Crystal record: VSeBr (P21/m)

VSeBr was built from VTeBr (P21/m) by replacing Te by Se.

How was it computed?
The geometry is from r2SCAN+D3(BJ) (our DFT code, 500 eV cutoff) under symmetry constraints. Values from the hybrid HSE06+D3(BJ) (our DFT code) follow a separate relaxation.

Computing times, on virtual CPUs of a shared AMD EPYC server
Method | k-points | One run
r2SCAN+D3(BJ) (our DFT code) | 6×10×6 | 2.6 min on 1 CPU
r2SCAN+D3(BJ) (GPAW) | 6×10×6 | not given
r2SCAN+rVV10 (our DFT code) | 6×10×6 | 92 s on 2 CPUs
mTASK (VASP) | 6×10×6 | not given
r2SCANh (our DFT code) | 3×5×3 | 61 s on 2 CPUs
HSE06+D3(BJ) (our DFT code) | 6×10×6 | 98 s on 8 CPUs
PBEsol+DMFT (w2dynamics) | 10×6×6 | not given
One run is the wall time to compute the 6-atom cell from scratch, at fixed geometry with those k-points, plus any analysis of its bands, orbitals and charges, which differs between methods. DMFT's k-points and times are for primitive cells, which can have fewer atoms, and one run covers its bands and all the iterations of its loop.

The formation energy's elemental references include the Br2 molecule. HSE06+D3(BJ) (our DFT code): In tests on layered crystals, this functional made a layer's own lattice about 1% too small, and put the layers about 3% too close. Bulk VSeBr was computed with parallel spins. At its relaxed geometry under rVV10, the lower of two antiparallel starts ends within 15 meV per magnetic atom, so the true order is left open.

Where are the atoms?
The crystal is monoclinic (P21/m). Its primitive cell in fractional coordinates:
a, b, c = 6.167, 3.637, 6.139 Å; α, β, γ = 90°, 89.69°, 90°
V 0.2066 0.75 0.0018
V 0.7934 0.25 0.9982
Br 0.5809 0.75 0.2278
Br 0.4191 0.25 0.7722
Se 0.9137 0.75 0.7451
Se 0.0863 0.25 0.2549

What does the calculation predict?
Property | Method and value
Band gap (eV) | r2SCAN+D3(BJ) gives 0.52, HSE06+D3(BJ) gives 1.11
Formation energy (eV/atom) | r2SCAN+D3(BJ) gives −1.168, HSE06+D3(BJ) gives −1.242
Spin moment per atom (μB) | r2SCAN+D3(BJ) gives 0.67, HSE06+D3(BJ) gives 0.67
Volume per atom (Å³) | r2SCAN+D3(BJ) gives 22.95, HSE06+D3(BJ) gives 21.61

In r2SCAN+D3(BJ) the valence edge is mainly V d; the conduction edge is mainly V d. LDA in the program Quantum ESPRESSO disagrees on the band gap, giving 0.02 eV. Dynamical mean-field theory (PBEsol+DMFT in w2dynamics; U = 5.8 eV and J = 0.64 eV on V d; a static U of 3 eV on Br p and 3 eV on Se p) describes the paramagnet at 600 K. Such results depend on U and J, and some true Mott insulators stay metals. The paramagnet is a bad metal, in which d electrons of V scatter too strongly to form quasiparticles, so it has no mass enhancement. It has unscreened d moments of up to 1.9 μB.

What is known of its stability?
At 0 K, r2SCAN+D3(BJ) finds no imaginary vibration at the zone centre, though HSE06+D3(BJ) finds it unstable, with imaginary vibration at the zone centre (down to 86i cm⁻¹).